Relaxed structures from a DFT study of interstitial Cu in GeTe (R3m)

They can include metastable forms and reference structures, such as a clean host or a free molecule. Learned potentials proposed many of the starting structures, and made any amorphous part.

A periodic cell (CuGe25Te25, charge +1), relaxed in r2SCAN+rVV10:
51
Lattice="0 0 -10.8076 10.4285 6.0209 -3.6025 0 -12.0418 -3.6025" pbc="T T T"
Te 10.422 -3.612 -16.559
Ge 8.321 -4.829 -14.487
Ge 10.409 -1.231 -14.495
Te 2.088 -6.015 -12.977
Te 6.277 -6.009 -12.954
Te 4.186 -2.412 -12.965
Te 8.372 -2.407 -12.964
Te 6.286 1.202 -12.934
Te 8.359 4.819 -12.933
Ge 4.171 -7.057 -10.957
Ge 2.053 -3.641 -10.873
Ge 6.259 -3.633 -10.884
Ge 10.41 -3.635 -10.869
Ge 4.127 -0.077 -10.902
Ge 8.321 -0.017 -10.881
Ge 6.269 3.606 -10.881
Ge 10.413 3.593 -10.89
Te 4.153 2.39 -9.475
Te 2.1 -8.394 -9.351
Te 0.022 -4.826 -9.353
Te 8.373 -4.814 -9.364
Te 6.269 -1.209 -9.371
Te 4.209 -4.762 -9.333
Te 2.085 -1.219 -9.35
Te 8.364 2.412 -9.349
Te 10.414 6.006 -9.346
Ge 6.401 1.093 -7.35
Ge 4.143 -2.426 -7.285
Ge 8.302 -2.437 -7.271
Ge 1.968 1.137 -7.316
Ge 10.417 1.206 -7.278
Ge 8.351 4.816 -7.311
Ge 2.072 -6.028 -7.247
Ge 6.229 -6.034 -7.242
Cu 4.275 2.467 -6.814
Te 0.014 -7.217 -5.758
Te 2.105 -3.593 -5.756
Te 4.214 -0.017 -5.753
Te 4.189 -7.209 -5.733
Te 6.264 -3.599 -5.746
Te 8.415 -0.008 -5.728
Te 6.343 3.657 -5.724
Ge 1.992 -8.44 -3.702
Ge 4.145 -4.835 -3.682
Ge 2.057 -1.215 -3.664
Ge 10.385 5.989 -3.666
Ge 6.246 -1.225 -3.646
Ge 4.151 2.389 -3.612
Ge 8.328 2.38 -3.637
Te 0.018 -2.39 -2.155
Te 2.093 1.204 -2.136

A periodic cell (CuGe25Te25, charge -1), relaxed in r2SCAN+rVV10:
51
Lattice="0 0 -10.8076 10.4285 6.0209 -3.6025 0 -12.0418 -3.6025" pbc="T T T"
Te 10.406 -3.655 -16.513
Ge 8.356 -4.811 -14.486
Ge 10.425 -1.234 -14.457
Te 4.172 -2.391 -12.966
Te 2.09 -6.038 -12.945
Te 6.223 -6.038 -12.902
Te 8.35 -2.405 -12.936
Te 6.207 1.195 -12.868
Te 8.207 4.734 -12.677
Ge 4.197 -7.229 -10.919
Ge 6.184 -3.621 -10.912
Ge 4.176 0.036 -10.878
Ge 8.31 -0.018 -10.863
Ge 6.266 3.611 -10.922
Ge 2.075 -3.626 -10.839
Te 8.36 -4.711 -9.414
Te 2.09 -8.448 -9.317
Te 0.023 -4.809 -9.314
Te 4.194 -4.828 -9.334
Te 2.045 -1.211 -9.311
Te 6.249 -1.201 -9.341
Te 8.315 2.384 -9.298
Te 10.421 6.015 -9.297
Te 4.108 2.368 -9.226
Cu 8.446 -7.162 -8.476
Ge 8.441 4.872 -7.533
Ge 0.08 -9.633 -7.372
Ge 2.159 1.24 -7.372
Ge 2.07 -6.055 -7.26
Ge 0.015 -2.406 -7.278
Ge 4.149 -2.408 -7.258
Ge 10.392 1.138 -7.307
Ge 6.271 1.212 -7.313
Ge 6.292 -6.08 -7.195
Ge 8.331 -2.421 -7.233
Te 0.018 -7.237 -5.756
Te 4.142 -7.271 -5.662
Te 2.1 -3.617 -5.734
Te 6.277 -3.606 -5.71
Te 4.16 0.001 -5.715
Te 8.351 0.018 -5.732
Te 6.193 3.568 -5.699
Ge 2.125 -1.142 -3.77
Ge 2.123 -8.453 -3.674
Ge 4.145 -4.843 -3.662
Ge 6.226 -1.213 -3.658
Ge 4.171 2.4 -3.698
Ge 8.316 2.464 -3.592
Te 0.099 -2.447 -2.208
Te 2.04 1.173 -2.087
Ge 0.057 0.026 -0.169

A periodic cell (CuGe25Te25, atomic moments summing to 0.5 μB), relaxed in r2SCAN+rVV10:
51
Lattice="0 0 -10.8076 10.4285 6.0209 -3.6025 0 -12.0418 -3.6025" pbc="T T T"
Te 10.423 -3.625 -16.536
Ge 8.358 -4.826 -14.533
Ge 10.409 -1.235 -14.494
Te 2.097 -6.024 -12.968
Te 4.182 -2.409 -12.958
Te 8.37 -2.414 -12.955
Te 6.277 -6.016 -12.939
Te 6.272 1.205 -12.912
Te 8.355 4.816 -12.912
Ge 4.204 -7.082 -10.996
Ge 2.052 -3.635 -10.879
Ge 6.258 -3.641 -10.883
Ge 10.427 -3.642 -10.89
Ge 4.139 -0.057 -10.926
Ge 8.319 -0.01 -10.887
Ge 6.307 3.633 -10.938
Te 4.17 2.402 -9.462
Te 6.268 -1.202 -9.36
Te 2.072 -8.415 -9.304
Te 0.019 -4.822 -9.344
Te 4.204 -4.788 -9.331
Te 8.359 -4.828 -9.332
Te 2.076 -1.214 -9.332
Te 8.362 2.415 -9.332
Te 10.393 5.995 -9.302
Ge 6.404 1.147 -7.391
Ge 2.074 -6.033 -7.252
Ge 6.247 -6.038 -7.268
Ge 0 -2.401 -7.326
Ge 4.142 -2.424 -7.293
Ge 8.313 -2.444 -7.276
Ge 1.97 1.134 -7.331
Ge 10.41 1.213 -7.281
Ge 8.35 4.819 -7.332
Cu 4.236 2.444 -6.789
Te 2.1 -3.591 -5.752
Te 0.013 -7.221 -5.748
Te 4.183 -7.222 -5.708
Te 6.269 -3.603 -5.737
Te 4.185 -0.029 -5.709
Te 8.395 0.001 -5.731
Te 6.312 3.641 -5.671
Ge 2.025 -8.44 -3.726
Ge 4.154 -4.843 -3.69
Ge 2.059 -1.194 -3.688
Ge 6.242 -1.218 -3.65
Ge 8.329 2.398 -3.668
Ge 10.414 6.007 -3.722
Ge 4.153 2.39 -3.642
Te 0.003 -2.392 -2.129
Te 2.071 1.191 -2.092

A periodic cell (CuGe25Te25, charge +1), relaxed in r2SCAN+rVV10:
51
Lattice="0 0 -10.8076 10.4285 6.0209 -3.6025 0 -12.0418 -3.6025" pbc="T T T"
Ge 8.28 -4.868 -14.538
Ge 10.42 -1.167 -14.517
Te 4.114 -2.44 -13.061
Te 0.017 -9.623 -12.957
Te 2.102 -6.017 -12.971
Te 6.264 -6.015 -12.979
Te 10.417 -6 -12.971
Te 8.396 -2.429 -13.009
Te 6.265 1.261 -13.015
Te 8.351 4.81 -12.967
Te 4.196 -9.602 -12.933
Cu 6.194 -1.227 -11.98
Ge 2.012 -10.847 -10.891
Ge 4.125 -7.258 -10.877
Ge 8.312 -7.238 -10.876
Ge 6.239 -3.718 -10.85
Ge 2.067 -3.626 -10.885
Ge 10.387 -3.617 -10.88
Ge 6.236 3.584 -10.878
Ge 10.397 3.603 -10.87
Ge 4.06 0.042 -10.842
Ge 8.411 0.028 -10.843
Te 2.084 -8.417 -9.366
Te 6.271 -8.414 -9.355
Te 0.027 -4.796 -9.354
Te 4.168 -4.813 -9.348
Te 8.377 -4.808 -9.335
Te 2.081 -1.206 -9.344
Te 6.303 -1.175 -9.308
Te 8.368 2.436 -9.334
Ge 6.217 -6.08 -7.284
Ge 2.071 -6.048 -7.271
Ge 10.375 -6.046 -7.268
Ge 4.106 -2.457 -7.309
Ge 8.333 -2.452 -7.276
Ge 6.227 1.211 -7.267
Ge 10.414 1.2 -7.281
Te 2.09 -10.833 -5.764
Te 4.185 -7.245 -5.767
Te 2.091 -3.606 -5.771
Te 6.266 -3.632 -5.78
Te 4.156 0.015 -5.779
Te 8.37 0.015 -5.759
Te 0.043 -7.219 -5.732
Ge 6.204 -1.227 -3.845
Ge 2.059 -8.453 -3.669
Ge 4.151 -4.901 -3.739
Ge 2.006 -1.182 -3.729
Ge 4.093 2.361 -3.729
Ge 8.368 2.374 -3.723
Te 0.004 -2.39 -2.16

A periodic cell (CuGe25Te25, charge +1), relaxed in r2SCAN+rVV10:
51
Lattice="0 0 -10.8076 10.4285 6.0209 -3.6025 0 -12.0418 -3.6025" pbc="T T T"
Te 8.365 -7.205 -16.543
Ge 6.222 -8.425 -14.429
Ge 8.337 -4.814 -14.441
Te 10.377 1.168 -13.086
Te 2.115 -6.016 -12.958
Te 0.04 -9.651 -12.942
Te 4.201 -9.615 -12.927
Te 6.309 -5.99 -12.912
Te 4.223 -2.373 -12.919
Te 8.386 -2.392 -12.934
Te 6.292 1.242 -12.937
Ge 2.051 -3.631 -10.989
Ge 0.003 -7.319 -10.915
Ge 4.123 -7.234 -10.883
Ge 8.293 -7.207 -10.853
Ge 6.255 -3.571 -10.863
Ge 4.217 -0.018 -10.877
Ge 10.408 -3.62 -10.82
Ge 8.334 0.003 -10.845
Ge 10.268 3.728 -10.834
Te 4.209 -4.796 -9.358
Te 2.127 -1.169 -9.364
Te 0.053 -11.994 -9.296
Te 2.115 -8.414 -9.337
Te 6.261 -8.381 -9.338
Te 8.369 -4.791 -9.318
Te 6.309 -1.169 -9.315
Te 8.368 2.43 -9.32
Cu 1.808 -3.656 -8.176
Ge 6.22 -5.998 -7.26
Ge 2.087 1.185 -7.255
Ge 10.384 1.192 -7.264
Ge 4.163 -9.631 -7.239
Ge 2.09 -6.136 -7.206
Ge 4.229 -2.385 -7.187
Ge 8.336 -2.427 -7.229
Ge 6.24 1.21 -7.232
Te 2.13 -10.8 -5.707
Te 0.021 -7.203 -5.708
Te 4.232 -7.198 -5.696
Te 6.322 -3.596 -5.69
Te 4.218 0.044 -5.702
Te 8.365 0.015 -5.731
Te 2.177 -3.57 -5.614
Ge 2.064 -8.473 -3.654
Ge 8.272 2.45 -3.713
Ge 10.395 5.985 -3.676
Ge 4.185 -4.828 -3.636
Ge 2.081 -1.181 -3.631
Ge 6.267 -1.19 -3.642
Te 0.014 -2.374 -2.147

A periodic cell (CuGe25Te25, atomic moments summing to 0.5 μB), relaxed in r2SCAN+rVV10:
51
Lattice="0 0 -10.8076 10.4285 6.0209 -3.6025 0 -12.0418 -3.6025" pbc="T T T"
Ge 8.322 -4.844 -14.443
Te 0.011 -9.639 -12.911
Te 2.092 -6.034 -12.888
Te 6.269 -6.027 -12.911
Te 4.179 -2.435 -12.888
Te 8.367 -2.409 -12.887
Te 6.277 1.185 -12.926
Te 10.271 1.273 -12.87
Te 8.355 4.824 -12.919
Ge 6.389 -3.556 -10.972
Ge 4.148 -7.268 -10.876
Ge 0.016 -7.224 -10.924
Ge 2.08 -3.652 -10.9
Ge 8.354 -0.03 -10.889
Ge 8.31 -7.242 -10.832
Ge 4.162 -0.068 -10.827
Ge 6.258 3.56 -10.815
Ge 10.414 3.563 -10.817
Te 4.282 -4.775 -9.355
Te 2.106 -8.595 -9.312
Cu 2.017 -6.045 -9.344
Te 8.366 -4.814 -9.29
Te 2.107 -1.242 -9.314
Te 6.261 -1.227 -9.265
Te 10.423 -1.218 -9.252
Te 4.193 2.378 -9.316
Te 8.366 2.385 -9.3
Ge 0 -9.642 -7.253
Ge 6.264 -6.019 -7.261
Ge 8.293 -2.454 -7.258
Ge 4.217 -2.444 -7.292
Ge 2.05 1.067 -7.329
Ge 6.235 1.144 -7.232
Ge 10.42 1.184 -7.241
Ge 2.114 -6.019 -6.939
Te 4.228 -7.24 -5.655
Te 6.256 -3.63 -5.669
Te 0.014 0.001 -5.716
Te 4.188 -0.035 -5.713
Te 8.352 -0.014 -5.692
Te 6.262 3.615 -5.715
Te 2.112 -3.591 -5.631
Ge 4.185 -4.829 -3.678
Ge 8.238 2.403 -3.733
Ge 2.069 -8.466 -3.629
Ge 2.074 -1.221 -3.607
Ge 6.246 -1.25 -3.645
Ge 4.146 2.367 -3.627
Ge 10.398 5.985 -3.625
Te 0.006 -2.406 -2.102
Te 2.105 1.211 -2.103

A periodic cell (CuGe25Te25, atomic moments summing to 0.5 μB), relaxed in r2SCAN+rVV10:
51
Lattice="0 0 -10.8076 10.4285 6.0209 -3.6025 0 -12.0418 -3.6025" pbc="T T T"
Te 10.422 -3.615 -16.506
Cu 6.273 -5.96 -15.484
Ge 8.456 -4.745 -14.531
Ge 10.409 -1.222 -14.452
Te 8.382 4.791 -12.994
Te 4.124 -9.649 -12.899
Te 2.054 -6.047 -12.91
Te 4.181 -2.392 -12.914
Te 8.331 -2.415 -12.915
Te 6.251 1.206 -12.949
Te 10.411 1.207 -12.947
Te 6.212 -6.05 -12.8
Ge 2.049 -10.823 -10.851
Ge 4.15 -7.234 -10.941
Ge 8.317 -7.225 -10.882
Ge 2.017 -3.617 -10.876
Ge 6.234 -3.614 -10.871
Ge 4.117 -0.027 -10.857
Ge 8.311 -0.017 -10.853
Ge 10.372 3.608 -10.864
Ge 6.204 3.542 -10.803
Te 2.062 -8.443 -9.291
Te 4.139 -4.828 -9.341
Te 8.345 -4.815 -9.319
Te 2.064 -1.199 -9.345
Te 6.259 -1.204 -9.329
Te 8.355 2.405 -9.31
Te 10.412 6.012 -9.306
Ge 6.291 -5.978 -7.474
Ge 0.037 -9.597 -7.333
Ge 2.069 -6.008 -7.314
Ge 10.42 -5.964 -7.321
Ge 4.076 -2.427 -7.315
Ge 8.395 -2.422 -7.339
Ge 6.208 1.167 -7.259
Ge 10.379 1.192 -7.252
Te 6.255 -3.549 -5.811
Te 2.076 -10.831 -5.724
Te 4.118 -7.254 -5.741
Te 0.007 -7.232 -5.729
Te 2.076 -3.615 -5.747
Te 4.16 -0.014 -5.735
Te 8.344 -0.019 -5.746
Te 6.227 3.592 -5.735
Te 10.421 3.618 -5.727
Ge 2.089 -8.414 -3.715
Ge 6.219 -1.214 -3.657
Ge 4.156 2.393 -3.716
Ge 8.279 2.363 -3.71
Ge 4.068 -4.797 -3.631
Ge 2.05 -1.202 -3.642

A periodic cell (CuGe25Te25, charge -1), relaxed in r2SCAN+rVV10:
51
Lattice="0 0 -10.8076 10.4285 6.0209 -3.6025 0 -12.0418 -3.6025" pbc="T T T"
Te 8.277 -7.23 -16.482
Te 10.402 -3.614 -16.481
Ge 6.21 -8.426 -14.575
Ge 8.351 -4.816 -14.497
Ge 10.35 -1.196 -14.507
Te 8.334 -2.384 -12.957
Te 6.378 1.185 -12.96
Te 2.096 -5.971 -12.923
Te 6.234 -6.012 -12.907
Te 4.172 -2.333 -12.935
Te 4.072 -9.653 -12.756
Te 10.368 -6.016 -12.847
Ge 2.068 -10.814 -10.968
Ge 8.399 -7.162 -10.996
Ge 4.168 -7.201 -10.924
Ge 2.034 -3.594 -10.883
Ge 6.226 -3.627 -10.882
Ge 10.418 -3.583 -10.927
Ge 4.128 0.078 -10.862
Ge 10.416 3.682 -10.902
Ge 8.316 0.021 -10.841
Te 0 -4.764 -9.366
Te 2.059 -8.406 -9.323
Te 6.241 -8.403 -9.318
Te 4.171 -4.775 -9.336
Te 8.325 -4.795 -9.314
Te 2.038 -1.167 -9.275
Te 6.271 -1.155 -9.323
Te 8.304 2.44 -9.306
Ge 4.21 -9.589 -7.724
Ge 6.302 -6.009 -7.361
Ge 2.016 -6.022 -7.309
Ge 10.371 -6.02 -7.288
Ge 4.116 -2.432 -7.304
Ge 8.303 -2.414 -7.282
Ge 6.26 1.24 -7.334
Ge 10.371 1.244 -7.274
Te 2.074 -3.574 -5.756
Te 6.27 -3.587 -5.764
Te 1.937 -10.881 -5.676
Te 0.031 -7.2 -5.728
Te 4.177 -7.066 -5.742
Te 4.145 0.02 -5.722
Te 8.346 0.043 -5.737
Te 10.41 3.654 -5.715
Cu 4.159 -9.623 -5.266
Ge 8.362 2.49 -3.77
Ge 2.096 -8.456 -3.651
Ge 2.075 -1.165 -3.733
Ge 6.189 -1.221 -3.707
Ge 4.142 -4.8 -3.636

A periodic cell (CuGe25Te25, charge -1), relaxed in r2SCAN+rVV10:
51
Lattice="0 0 -10.8076 10.4285 6.0209 -3.6025 0 -12.0418 -3.6025" pbc="T T T"
Ge 8.314 -4.834 -14.431
Ge 6.257 -1.222 -14.216
Te 0.004 -9.607 -12.919
Te 2.103 -6.013 -12.856
Te 6.284 -6.01 -12.9
Te 6.302 1.222 -12.852
Te 8.377 4.816 -12.9
Te 4.149 -2.435 -12.825
Te 8.395 -2.402 -12.847
Ge 2.004 -10.853 -10.953
Ge 8.393 0.01 -10.976
Ge 0.036 -7.187 -10.909
Ge 2.039 -3.665 -10.945
Ge 6.263 -3.63 -10.882
Ge 4.165 -0.02 -10.879
Ge 4.144 -7.243 -10.839
Ge 10.421 -3.626 -10.837
Ge 6.252 3.588 -10.835
Te 2.116 -8.416 -9.297
Te 4.183 -4.812 -9.285
Te 8.376 -4.819 -9.307
Te 2.11 -1.22 -9.286
Te 6.324 -1.184 -9.326
Te 10.427 -1.198 -9.275
Te 4.198 2.412 -9.305
Te 8.362 2.38 -9.278
Te 0.012 -4.827 -9.242
Ge 8.331 -2.37 -7.371
Ge 6.307 1.138 -7.36
Ge 6.214 -6.104 -7.345
Ge 2.075 -6.021 -7.297
Ge 0 -2.448 -7.291
Ge 4.252 -2.385 -7.339
Ge 8.331 4.751 -7.24
Cu 6.293 -1.186 -5.873
Te 4.2 -7.204 -5.721
Te 2.14 -3.594 -5.681
Te 0.043 -0.002 -5.727
Te 8.514 0.078 -5.699
Te 6.299 3.578 -5.717
Te 6.238 -3.761 -5.632
Te 4.041 0.04 -5.63
Ge 0.167 -4.745 -3.793
Ge 4.185 -4.811 -3.718
Ge 2.115 -1.223 -3.714
Ge 8.407 2.391 -3.699
Ge 2.04 -8.439 -3.639
Ge 4.153 2.367 -3.626
Ge 10.416 5.967 -3.631
Te 0.031 -2.424 -2.05
Te 2.124 1.201 -2.091

A periodic cell (CuGe25Te25, charge +1), relaxed in r2SCAN+rVV10:
51
Lattice="0 0 -10.8076 10.4285 6.0209 -3.6025 0 -12.0418 -3.6025" pbc="T T T"
Ge 10.411 -1.24 -14.463
Ge 4.164 -4.847 -14.396
Ge 8.324 -4.848 -14.445
Te 0.013 -9.655 -12.915
Te 2.09 -6.036 -12.91
Te 6.283 -6.033 -12.916
Te 4.191 -2.412 -12.919
Te 8.365 -2.414 -12.913
Te 6.28 1.194 -12.935
Te 10.321 1.295 -12.943
Te 8.357 4.817 -12.928
Ge 4.164 -7.287 -10.873
Ge 2.059 -3.626 -10.866
Ge 6.341 -3.59 -10.944
Ge 10.425 -3.642 -10.836
Ge 4.165 -0.054 -10.838
Ge 8.334 -0.022 -10.84
Ge 6.259 3.558 -10.818
Ge 10.411 3.578 -10.827
Te 2.13 -8.592 -9.344
Cu 2.06 -6.048 -9.316
Te 4.296 -4.768 -9.349
Te 8.374 -4.816 -9.322
Te 2.115 -1.221 -9.326
Te 6.288 -1.211 -9.323
Te 4.197 2.379 -9.324
Te 8.375 2.395 -9.313
Ge 2.06 1.058 -7.324
Ge 6.246 -6.047 -7.234
Ge 8.305 -2.456 -7.212
Ge 4.165 -2.442 -7.238
Ge 6.228 1.159 -7.238
Ge 10.382 1.18 -7.216
Ge 8.318 4.801 -7.231
Ge 2.107 -6.031 -6.923
Te 0.011 -7.235 -5.666
Te 4.226 -7.249 -5.66
Te 2.109 -3.586 -5.662
Te 6.271 -3.623 -5.703
Te 0.017 -0.003 -5.725
Te 4.195 -0.02 -5.724
Te 8.347 -0.009 -5.71
Te 6.273 3.611 -5.723
Ge 8.224 2.421 -3.726
Ge 2.061 -8.487 -3.617
Ge 2.059 -1.212 -3.613
Ge 6.24 -1.24 -3.635
Ge 4.148 2.374 -3.622
Ge 10.4 5.982 -3.63
Te 0.009 -2.402 -2.115
Te 2.106 1.208 -2.109

A periodic cell (CuGe25Te25, charge -1), relaxed in r2SCAN+rVV10:
51
Lattice="0 0 -10.8076 10.4285 6.0209 -3.6025 0 -12.0418 -3.6025" pbc="T T T"
Te 10.425 -3.621 -16.491
Ge 8.325 -4.823 -14.463
Te 2.123 -6.018 -12.917
Te 6.246 -6.029 -12.88
Te 4.16 -2.46 -12.859
Te 8.372 -2.403 -12.875
Te 6.276 1.179 -12.919
Te 8.355 4.812 -12.897
Te 10.246 1.213 -12.8
Ge 2.142 -3.682 -10.969
Ge 6.416 -3.54 -10.986
Ge 0.064 -7.183 -10.928
Ge 4.157 -7.199 -10.922
Ge 8.346 -0.023 -10.914
Ge 8.301 -7.247 -10.828
Ge 4.159 -0.08 -10.83
Ge 6.243 3.572 -10.819
Ge 10.405 3.552 -10.818
Cu 2.081 -5.994 -9.437
Te 2.063 -8.577 -9.253
Te 6.254 -8.423 -9.315
Te 4.317 -4.757 -9.303
Te 8.35 -4.818 -9.257
Te 2.103 -1.263 -9.305
Te 4.182 2.381 -9.305
Te 8.348 2.383 -9.279
Te 6.251 -1.244 -9.232
Te 10.379 -1.245 -9.21
Ge 0.008 -9.63 -7.284
Ge 6.278 -5.994 -7.274
Ge 8.29 -2.46 -7.313
Ge 4.235 -2.436 -7.304
Ge 2.044 1.093 -7.327
Ge 6.24 1.138 -7.227
Ge 2.068 -6.05 -6.986
Te 0.01 -0.002 -5.716
Te 4.18 -0.029 -5.685
Te 8.332 -0.034 -5.664
Te 4.206 -7.234 -5.642
Te 2.096 -3.619 -5.618
Te 6.244 -3.637 -5.631
Ge 2.073 -8.457 -3.652
Ge 0.007 -4.832 -3.668
Ge 4.209 -4.813 -3.749
Ge 6.266 -1.246 -3.688
Ge 8.27 2.384 -3.73
Ge 2.088 -1.243 -3.617
Ge 4.137 2.375 -3.617
Ge 10.398 5.988 -3.613
Te 0.006 -2.426 -2.084
Te 2.1 1.2 -2.093

A periodic cell (CuGe50Te50, charge +1), relaxed in r2SCAN+rVV10:
101
Lattice="10.4285 -6.0209 -7.205 0 12.0418 -7.205 10.4285 6.0209 7.205" pbc="T T T"
Ge 12.522 7.025 -10.977
Ge 10.423 3.538 -10.847
Ge 8.346 7.157 -10.848
Te 10.429 -1.132 -9.356
Te 8.344 2.465 -9.356
Te 12.511 2.47 -9.365
Te 6.262 6.076 -9.352
Te 10.435 6.067 -9.396
Te 14.592 6.065 -9.396
Te 12.519 9.546 -9.45
Te 8.344 9.687 -9.366
Te 16.689 9.688 -9.367
Te 4.173 9.702 -9.347
Ge 12.52 4.764 -7.255
Ge 16.682 11.996 -7.25
Ge 10.435 1.151 -7.248
Ge 8.354 4.771 -7.245
Ge 6.269 8.365 -7.233
Ge 10.439 8.374 -7.244
Ge 14.595 8.379 -7.242
Ge 4.185 11.963 -7.239
Ge 8.354 11.993 -7.246
Ge 12.514 12.07 -6.901
Te 10.426 -3.558 -5.768
Te 8.341 0.056 -5.769
Te 12.515 0.067 -5.776
Te 6.268 3.677 -5.765
Te 10.433 3.678 -5.774
Te 14.593 3.677 -5.772
Te 4.175 7.268 -5.764
Te 8.349 7.282 -5.758
Te 12.512 7.288 -5.764
Te 16.675 7.285 -5.754
Te 2.087 10.856 -5.781
Te 6.254 10.891 -5.756
Te 18.771 10.894 -5.762
Te 10.393 10.894 -5.7
Te 14.632 10.896 -5.703
Ge 10.419 -1.317 -3.681
Ge 14.633 -1.313 -3.686
Ge 8.234 2.392 -3.745
Ge 16.8 2.389 -3.741
Ge 6.261 -1.268 -3.637
Ge 4.156 2.365 -3.634
Ge 12.518 2.384 -3.623
Ge 2.091 5.975 -3.625
Ge 6.253 5.982 -3.632
Ge 10.433 5.963 -3.633
Ge 14.606 5.957 -3.63
Ge 18.779 5.975 -3.631
Ge 12.522 9.547 -3.621
Ge 4.186 9.562 -3.64
Ge 8.345 9.571 -3.608
Ge 16.692 9.574 -3.612
Ge 6.265 13.179 -3.646
Ge 10.422 13.195 -3.599
Ge 14.616 13.195 -3.6
Te 6.244 1.271 -2.181
Te 14.712 1.343 -2.168
Te 18.784 1.271 -2.176
Te 10.309 1.351 -2.163
Te 4.169 4.888 -2.152
Te 8.333 4.884 -2.167
Te 16.69 4.88 -2.16
Te 10.428 8.477 -2.15
Te 14.602 8.476 -2.15
Te 2.086 1.279 -2.144
Te 12.512 4.888 -2.14
Te 6.25 8.487 -2.147
Te 8.335 12.097 -2.149
Te 12.515 12.09 -2.139
Te 10.425 15.723 -2.141
Cu 12.5 0.031 -2.033
Ge 12.52 14.333 -0.051
Ge 6.268 3.548 -0.048
Ge 18.769 3.545 -0.047
Ge 2.092 3.57 -0.031
Ge 10.423 3.577 -0.033
Ge 14.616 3.574 -0.03
Ge 4.179 7.172 -0.044
Ge 8.349 7.164 -0.036
Ge 12.518 7.176 -0.02
Ge 16.69 7.164 -0.039
Ge 6.255 10.793 -0.03
Ge 10.443 10.774 -0.031
Ge 14.589 10.777 -0.031
Ge 8.335 14.387 -0.025
Ge 10.427 17.987 -0.035
Te 4.175 2.463 1.434
Te 8.342 2.47 1.443
Te 16.683 2.467 1.446
Te 6.256 6.077 1.437
Te 8.335 9.696 1.443
Te 10.423 13.288 1.441
Te 12.512 2.519 1.502
Te 10.424 6.096 1.458
Te 14.605 6.097 1.457
Te 12.511 9.695 1.453
Ge 8.353 4.756 3.567
Ge 12.516 4.795 3.615
Ge 10.452 8.388 3.571

A periodic cell (CuGe50Te50, charge -1), relaxed in r2SCAN+rVV10:
101
Lattice="10.4285 -6.0209 -7.205 0 12.0418 -7.205 10.4285 6.0209 7.205" pbc="T T T"
Ge 10.424 3.521 -10.785
Ge 8.326 7.13 -10.77
Ge 12.502 7.145 -10.84
Te 16.657 9.686 -9.487
Te 10.432 -1.133 -9.381
Te 14.601 6.093 -9.387
Te 4.172 9.696 -9.399
Te 12.515 9.682 -9.39
Te 8.328 2.452 -9.303
Te 12.533 2.464 -9.338
Te 6.215 6.059 -9.298
Te 10.428 6.062 -9.323
Te 8.342 9.692 -9.343
Ge 8.36 11.942 -7.294
Ge 4.146 11.959 -7.253
Ge 12.561 11.957 -7.25
Ge 10.425 1.143 -7.247
Ge 8.33 4.752 -7.221
Ge 12.526 4.773 -7.249
Ge 10.439 8.346 -7.241
Ge 6.266 8.368 -7.24
Ge 14.637 8.406 -7.239
Ge 18.778 8.559 -7.193
Ge 16.862 11.927 -7.132
Te 10.386 -3.601 -5.759
Te 8.349 0.057 -5.761
Te 12.509 0.053 -5.762
Te 10.428 3.681 -5.761
Te 14.613 3.689 -5.774
Te 4.162 7.291 -5.769
Te 12.529 7.289 -5.776
Te 2.039 10.883 -5.783
Te 6.252 10.892 -5.785
Te 10.435 10.881 -5.792
Te 6.232 3.659 -5.73
Te 8.336 7.279 -5.744
Te 16.679 7.319 -5.723
Te 14.598 10.875 -5.712
Te 18.683 10.833 -5.389
Ge 14.577 -1.245 -3.721
Ge 4.149 2.339 -3.654
Ge 16.636 2.37 -3.722
Ge 2.083 5.982 -3.652
Ge 4.151 9.601 -3.668
Ge 16.766 9.603 -3.656
Ge 10.441 13.14 -3.693
Ge 6.28 13.197 -3.687
Ge 6.285 -1.273 -3.637
Ge 10.434 -1.279 -3.648
Ge 8.36 2.351 -3.637
Ge 12.551 2.357 -3.64
Ge 6.248 5.975 -3.618
Ge 10.446 5.987 -3.627
Ge 14.647 6.027 -3.642
Ge 18.785 5.982 -3.649
Ge 8.354 9.612 -3.638
Ge 12.599 9.575 -3.623
Ge 14.613 13.169 -3.633
Te 10.528 15.703 -2.352
Te 18.797 1.376 -2.308
Te 6.242 1.274 -2.174
Te 10.44 1.263 -2.165
Te 14.617 1.254 -2.167
Te 4.146 4.869 -2.155
Te 8.341 4.886 -2.161
Te 12.527 4.889 -2.159
Te 16.69 4.886 -2.182
Te 6.241 8.519 -2.175
Te 10.419 8.511 -2.159
Te 12.512 12.093 -2.172
Te 8.341 12.152 -2.159
Te 2.019 1.228 -2.141
Te 14.562 8.467 -2.042
Cu 18.88 -1.071 -1.287
Ge 12.636 7.226 -0.155
Ge 6.238 3.549 -0.069
Ge 10.477 3.579 -0.071
Ge 14.648 3.555 -0.061
Ge 4.154 7.182 -0.074
Ge 8.382 7.192 -0.067
Ge 16.716 7.178 -0.058
Ge 6.278 10.823 -0.051
Ge 14.619 10.769 -0.059
Ge 2.052 3.533 -0.044
Ge 18.791 3.548 -0.047
Ge 10.452 10.807 -0.037
Ge 12.528 14.409 -0.044
Te 8.347 2.447 1.383
Te 4.144 2.451 1.419
Te 12.544 2.464 1.409
Te 16.722 2.455 1.447
Te 6.247 6.102 1.404
Te 10.438 6.104 1.424
Te 14.608 6.089 1.435
Te 8.345 9.726 1.427
Te 12.511 9.699 1.448
Te 10.427 13.346 1.437
Ge 8.438 4.763 3.261
Ge 12.619 4.815 3.411
Ge 10.525 8.404 3.435
Ge 10.433 5.981 7.048
